Relaxed structures: Zr2Ag2ZnF14

In Zr2Ag2ZnF14, every Zr atom was replaced by Ti or Hf. Each began in the structure of Zr2Ag2ZnF14, and the atoms and the lattice relaxed within its symmetry.

Zr2Ag2ZnF14 (C2/m), relaxed in HSE06 (VASP):
{"group": "C2/m", "cell": {"a": 9.1, "b": 6.667, "c": 9.186, "beta": 90.01}, "sites": [["Ag", "4i", 0.1899, 0, 0.6086], ["F", "2b", 0, 0.5, 0], ["F", "2c", 0, 0, 0.5], ["F", "4i", 0.1003, 0.5, 0.2895], ["F", "4i", 0.1966, 0, 0.1131], ["F", "8j", 0.0806, 0.2045, 0.8575], ["F", "8j", 0.1781, 0.3191, 0.6222], ["Zn", "2a", 0, 0, 0], ["Zr", "4i", 0.1045, 0.5, 0.7951]]}

Zr2Ag2ZnF14 (C2/m), relaxed in PBEsol (VASP):
{"group": "C2/m", "cell": {"a": 9.039, "b": 6.621, "c": 9.131, "beta": 90.42}, "sites": [["Ag", "4i", 0.1905, 0, 0.3898], ["F", "2b", 0, 0.5, 0], ["F", "2c", 0, 0, 0.5], ["F", "4i", 0.1008, 0.5, 0.7118], ["F", "4i", 0.1949, 0, 0.8868], ["F", "8j", 0.0828, 0.202, 0.1439], ["F", "8j", 0.1801, 0.3198, 0.3805], ["Zn", "2a", 0, 0, 0], ["Zr", "4i", 0.1056, 0.5, 0.2056]]}

Zr2Ag2ZnF14 (C2/m), relaxed in r2SCAN (VASP):
{"group": "C2/m", "cell": {"a": 9.022, "b": 6.657, "c": 9.116, "beta": 90.85}, "sites": [["Ag", "4i", 0.1908, 0, 0.3905], ["F", "2b", 0, 0.5, 0], ["F", "2c", 0, 0, 0.5], ["F", "4i", 0.1006, 0.5, 0.7129], ["F", "4i", 0.1919, 0, 0.8845], ["F", "8j", 0.0851, 0.2021, 0.1432], ["F", "8j", 0.1802, 0.3205, 0.3821], ["Zn", "2a", 0, 0, 0], ["Zr", "4i", 0.1071, 0.5, 0.2063]]}

Ti2Ag2ZnF14 (C2/m), relaxed in PBEsol (VASP):
{"group": "C2/m", "cell": {"a": 8.736, "b": 6.453, "c": 8.86, "beta": 91.47}, "sites": [["Ag", "4i", 0.1934, 0, 0.384], ["F", "2b", 0, 0.5, 0], ["F", "2c", 0, 0, 0.5], ["F", "4i", 0.0889, 0.5, 0.7179], ["F", "4i", 0.2029, 0, 0.8834], ["F", "8j", 0.0852, 0.2095, 0.1446], ["F", "8j", 0.1825, 0.3267, 0.3748], ["Ti", "4i", 0.1065, 0.5, 0.2027], ["Zn", "2a", 0, 0, 0]]}

Ti2Ag2ZnF14 (C2/m), relaxed in r2SCAN (VASP):
{"group": "C2/m", "cell": {"a": 8.694, "b": 6.488, "c": 8.858, "beta": 92.07}, "sites": [["Ag", "4i", 0.1936, 0, 0.3844], ["F", "2b", 0, 0.5, 0], ["F", "2c", 0, 0, 0.5], ["F", "4i", 0.0889, 0.5, 0.72], ["F", "4i", 0.1987, 0, 0.8795], ["F", "8j", 0.0885, 0.2101, 0.1429], ["F", "8j", 0.1823, 0.3271, 0.376], ["Ti", "4i", 0.1083, 0.5, 0.2032], ["Zn", "2a", 0, 0, 0]]}

Hf2Ag2ZnF14 (C2/m), relaxed in PBEsol (VASP):
{"group": "C2/m", "cell": {"a": 8.989, "b": 6.599, "c": 9.081, "beta": 90.67}, "sites": [["Ag", "4i", 0.1907, 0, 0.3888], ["F", "2b", 0, 0.5, 0], ["F", "2c", 0, 0, 0.5], ["F", "4i", 0.0996, 0.5, 0.7132], ["F", "4i", 0.196, 0, 0.8861], ["F", "8j", 0.083, 0.2037, 0.1438], ["F", "8j", 0.1799, 0.3213, 0.3794], ["Hf", "4i", 0.1056, 0.5, 0.2051], ["Zn", "2a", 0, 0, 0]]}

Ti2Ag2ZnF14 (C2/m), held on the lattice of Zr2Ag2ZnF14, relaxed in HSE06 (VASP):
{"group": "C2/m", "cell": {"a": 9.094, "b": 6.667, "c": 9.193, "beta": 90.03}, "sites": [["Ag", "4i", 0.1831, 0, 0.3747], ["F", "2b", 0, 0.5, 0], ["F", "2c", 0, 0, 0.5], ["F", "4i", 0.0929, 0.5, 0.7218], ["F", "4i", 0.2213, 0, 0.8892], ["F", "8j", 0.0696, 0.2144, 0.1398], ["F", "8j", 0.1707, 0.3243, 0.3598], ["Ti", "4i", 0.0966, 0.5, 0.1975], ["Zn", "2a", 0, 0, 0]]}

Ti2Ag2ZnF14 (C2/m), held on the lattice of Zr2Ag2ZnF14, relaxed in PBEsol (VASP):
{"group": "C2/m", "cell": {"a": 9.038, "b": 6.621, "c": 9.133, "beta": 90.42}, "sites": [["Ag", "4i", 0.1845, 0, 0.3736], ["F", "2b", 0, 0.5, 0], ["F", "2c", 0, 0, 0.5], ["F", "4i", 0.093, 0.5, 0.7213], ["F", "4i", 0.2184, 0, 0.8901], ["F", "8j", 0.0717, 0.2113, 0.1416], ["F", "8j", 0.1746, 0.3248, 0.3629], ["Ti", "4i", 0.0983, 0.5, 0.1982], ["Zn", "2a", 0, 0, 0]]}

Ti2Ag2ZnF14 (C2/m), held on the lattice of Zr2Ag2ZnF14, relaxed in r2SCAN (VASP):
{"group": "C2/m", "cell": {"a": 9.019, "b": 6.656, "c": 9.118, "beta": 90.87}, "sites": [["Ag", "4i", 0.1884, 0, 0.3794], ["F", "2b", 0, 0.5, 0], ["F", "2c", 0, 0, 0.5], ["F", "4i", 0.0898, 0.5, 0.7191], ["F", "4i", 0.2147, 0, 0.8892], ["F", "8j", 0.074, 0.2124, 0.1415], ["F", "8j", 0.1782, 0.3257, 0.3648], ["Ti", "4i", 0.1011, 0.5, 0.1991], ["Zn", "2a", 0, 0, 0]]}
